Relaxed structures: RhIn

In RhIn, one Rh atom in 16 was replaced by Si, Hf or Ta. All runs used one cell of 32 atoms, in which the atoms and the lattice relaxed.

Si substituting for Rh in RhIn (Pm-3m), 1 in 16, relaxed in r2SCAN (our DFT code):
{"group": "Fm-3m", "cell": {"a": 12.863}, "sites": [["In", "32f", 0.1241, 0.1241, 0.3759], ["In", "32f", 0.1269, 0.1269, 0.1269], ["Rh", "4b", 0, 0, 0.5], ["Rh", "8c", 0.25, 0.25, 0.25], ["Rh", "24d", 0, 0.25, 0.25], ["Rh", "24e", 0, 0, 0.2494], ["Si", "4a", 0, 0, 0]]}

Si substituting for Rh in RhIn (Pm-3m), 1 in 16, relaxed in PBEsol (our DFT code):
{"group": "Fm-3m", "cell": {"a": 12.801}, "sites": [["In", "32f", 0.1241, 0.1241, 0.3759], ["In", "32f", 0.1269, 0.1269, 0.1269], ["Rh", "4b", 0, 0, 0.5], ["Rh", "8c", 0.25, 0.25, 0.25], ["Rh", "24d", 0, 0.25, 0.25], ["Rh", "24e", 0, 0, 0.2492], ["Si", "4a", 0, 0, 0]]}

Si substituting for Rh in RhIn (Pm-3m), 1 in 16, relaxed in SG4 (VASP):
{"group": "Fm-3m", "cell": {"a": 12.803}, "sites": [["In", "32f", 0.1242, 0.1242, 0.3758], ["In", "32f", 0.1267, 0.1267, 0.1267], ["Rh", "4b", 0, 0, 0.5], ["Rh", "8c", 0.25, 0.25, 0.25], ["Rh", "24d", 0, 0.25, 0.25], ["Rh", "24e", 0, 0, 0.2493], ["Si", "4a", 0, 0, 0]]}

Si substituting for Rh in RhIn (Pm-3m), 1 in 16, relaxed in HSE06 (our DFT code):
{"group": "Fm-3m", "cell": {"a": 12.838}, "sites": [["In", "32f", 0.1239, 0.1239, 0.3761], ["In", "32f", 0.1268, 0.1268, 0.1268], ["Rh", "4b", 0, 0, 0.5], ["Rh", "8c", 0.25, 0.25, 0.25], ["Rh", "24d", 0, 0.25, 0.25], ["Rh", "24e", 0, 0, 0.2496], ["Si", "4a", 0, 0, 0]]}

Hf substituting for Rh in RhIn (Pm-3m), 1 in 16, relaxed in r2SCAN (our DFT code):
{"group": "Fm-3m", "cell": {"a": 12.908}, "sites": [["Hf", "4a", 0, 0, 0], ["In", "32f", 0.1234, 0.1234, 0.3766], ["In", "32f", 0.1308, 0.1308, 0.1308], ["Rh", "4b", 0, 0, 0.5], ["Rh", "8c", 0.25, 0.25, 0.25], ["Rh", "24d", 0, 0.25, 0.25], ["Rh", "24e", 0, 0, 0.24]]}

Hf substituting for Rh in RhIn (Pm-3m), 1 in 16, relaxed in PBEsol (our DFT code):
{"group": "Fm-3m", "cell": {"a": 12.842}, "sites": [["Hf", "4a", 0, 0, 0], ["In", "32f", 0.1235, 0.1235, 0.3765], ["In", "32f", 0.1305, 0.1305, 0.1305], ["Rh", "4b", 0, 0, 0.5], ["Rh", "8c", 0.25, 0.25, 0.25], ["Rh", "24d", 0, 0.25, 0.25], ["Rh", "24e", 0, 0, 0.2411]]}

Hf substituting for Rh in RhIn (Pm-3m), 1 in 16, relaxed in SG4 (VASP):
{"group": "Fm-3m", "cell": {"a": 12.845}, "sites": [["Hf", "4a", 0, 0, 0], ["In", "32f", 0.1236, 0.1236, 0.3764], ["In", "32f", 0.1304, 0.1304, 0.1304], ["Rh", "4b", 0, 0, 0.5], ["Rh", "8c", 0.25, 0.25, 0.25], ["Rh", "24d", 0, 0.25, 0.25], ["Rh", "24e", 0, 0, 0.2411]]}

Hf substituting for Rh in RhIn (Pm-3m), 1 in 16, relaxed in HSE06 (our DFT code):
{"group": "Fm-3m", "cell": {"a": 12.885}, "sites": [["Hf", "4a", 0, 0, 0], ["In", "32f", 0.1235, 0.1235, 0.3765], ["In", "32f", 0.131, 0.131, 0.131], ["Rh", "4b", 0, 0, 0.5], ["Rh", "8c", 0.25, 0.25, 0.25], ["Rh", "24d", 0, 0.25, 0.25], ["Rh", "24e", 0, 0, 0.2405]]}

Ta substituting for Rh in RhIn (Pm-3m), 1 in 16, relaxed in r2SCAN (our DFT code):
{"group": "Fm-3m", "cell": {"a": 12.869}, "sites": [["In", "32f", 0.1244, 0.1244, 0.3756], ["In", "32f", 0.1278, 0.1278, 0.1278], ["Rh", "4b", 0, 0, 0.5], ["Rh", "8c", 0.25, 0.25, 0.25], ["Rh", "24d", 0, 0.25, 0.25], ["Rh", "24e", 0, 0, 0.2489], ["Ta", "4a", 0, 0, 0]]}

Ta substituting for Rh in RhIn (Pm-3m), 1 in 16, relaxed in PBEsol (our DFT code):
{"group": "Fm-3m", "cell": {"a": 12.806}, "sites": [["In", "32f", 0.1244, 0.1244, 0.3756], ["In", "32f", 0.1277, 0.1277, 0.1277], ["Rh", "4b", 0, 0, 0.5], ["Rh", "8c", 0.25, 0.25, 0.25], ["Rh", "24d", 0, 0.25, 0.25], ["Rh", "24e", 0, 0, 0.2488], ["Ta", "4a", 0, 0, 0]]}

Ta substituting for Rh in RhIn (Pm-3m), 1 in 16, relaxed in SG4 (VASP):
{"group": "Fm-3m", "cell": {"a": 12.81}, "sites": [["In", "32f", 0.1244, 0.1244, 0.3756], ["In", "32f", 0.1278, 0.1278, 0.1278], ["Rh", "4b", 0, 0, 0.5], ["Rh", "8c", 0.25, 0.25, 0.25], ["Rh", "24d", 0, 0.25, 0.25], ["Rh", "24e", 0, 0, 0.2486], ["Ta", "4a", 0, 0, 0]]}

Ta substituting for Rh in RhIn (Pm-3m), 1 in 16, relaxed in HSE06 (our DFT code):
{"group": "Fm-3m", "cell": {"a": 12.844}, "sites": [["In", "32f", 0.1244, 0.1244, 0.3756], ["In", "32f", 0.1274, 0.1274, 0.1274], ["Rh", "4b", 0, 0, 0.5], ["Rh", "8c", 0.25, 0.25, 0.25], ["Rh", "24d", 0, 0.25, 0.25], ["Rh", "24e", 0, 0, 0.2505], ["Ta", "4a", 0, 0, 0]]}
